Relaxed structures: Ca4GeSe5

In Ca4GeSe5, every Se atom was replaced by S or Te. Each began in the structure of Ca4GeSe5, and the atoms and the lattice relaxed within its symmetry.

Ca4GeSe5 (I4), relaxed in HISS+SOC (our DFT code):
{"group": "I4", "cell": {"a": 9.336, "c": 5.918}, "sites": [["Ca", "8c", 0.1012, 0.3006, 0.9989], ["Ge", "2a", 0, 0, 0.4673], ["Se", "2a", 0, 0, 0.0412], ["Se", "8c", 0.0987, 0.2962, 0.4976]]}

Ca4GeSe5 (I4), relaxed in optB88-vdW (CP2K):
{"group": "I4", "cell": {"a": 9.372, "c": 5.923}, "sites": [["Ca", "8c", 0.1016, 0.3, 0], ["Ge", "2a", 0, 0, 0.4726], ["Se", "2a", 0, 0, 0.0246], ["Se", "8c", 0.0994, 0.2985, 0.4994]]}

Ca4GeS5 (I4), relaxed in PBEsol (our DFT code):
{"group": "I4", "cell": {"a": 8.853, "c": 5.608}, "sites": [["Ca", "8c", 0.1008, 0.2998, 0.9982], ["Ge", "2a", 0, 0, 0.4761], ["S", "2a", 0, 0, 0.0383], ["S", "8c", 0.0988, 0.2968, 0.4969]]}

Ca4GeS5 (I4), relaxed in HISS+SOC (our DFT code):
{"group": "I4", "cell": {"a": 8.958, "c": 5.679}, "sites": [["Ca", "8c", 0.1018, 0.3007, 0.9972], ["Ge", "2a", 0, 0, 0.4696], ["S", "2a", 0, 0, 0.0541], ["S", "8c", 0.0997, 0.2983, 0.4955]]}

Ca4GeTe5 (I4), relaxed in HISS+SOC (our DFT code):
{"group": "I4", "cell": {"a": 10.007, "c": 6.351}, "sites": [["Ca", "8c", 0.0993, 0.301, 0.0005], ["Ge", "2a", 0, 0, 0.4633], ["Te", "2a", 0, 0, 0.0303], ["Te", "8c", 0.097, 0.2918, 0.4998]]}

Ca4GeTe5 (I4), relaxed in optB88-vdW (CP2K):
{"group": "I4", "cell": {"a": 10.008, "c": 6.331}, "sites": [["Ca", "8c", 0.1005, 0.3006, 0.0021], ["Ge", "2a", 0, 0, 0.4651], ["Te", "2a", 0, 0, 0.0159], ["Te", "8c", 0.0988, 0.2965, 0.5013]]}

Ca4GeS5 (I4), held on the lattice of Ca4GeSe5, relaxed in PBEsol (our DFT code):
{"group": "I4", "cell": {"a": 9.219, "c": 5.831}, "sites": [["Ca", "8c", 0.1033, 0.3015, 0], ["Ge", "2a", 0, 0, 0.4606], ["S", "2a", 0, 0, 0.0496], ["S", "8c", 0.1003, 0.2991, 0.4961]]}

Ca4GeS5 (I4), held on the lattice of Ca4GeSe5, relaxed in r2SCAN (our DFT code):
{"group": "I4", "cell": {"a": 9.331, "c": 5.915}, "sites": [["Ca", "8c", 0.1045, 0.3031, 0.0002], ["Ge", "2a", 0, 0, 0.4537], ["S", "2a", 0, 0, 0.0573], ["S", "8c", 0.1019, 0.3018, 0.4957]]}

Ca4GeS5 (I4), held on the lattice of Ca4GeSe5, relaxed in HSE06 (our DFT code):
{"group": "I4", "cell": {"a": 9.337, "c": 5.921}, "sites": [["Ca", "8c", 0.1046, 0.3034, 0.0003], ["Ge", "2a", 0, 0, 0.4541], ["S", "2a", 0, 0, 0.0582], ["S", "8c", 0.1017, 0.3011, 0.4953]]}

Ca4GeS5 (I4), held on the lattice of Ca4GeSe5, relaxed in HISS+SOC (our DFT code):
{"group": "I4", "cell": {"a": 9.336, "c": 5.917}, "sites": [["Ca", "8c", 0.1048, 0.3038, 0.9996], ["Ge", "2a", 0, 0, 0.454], ["S", "2a", 0, 0, 0.0627], ["S", "8c", 0.1021, 0.3017, 0.4948]]}
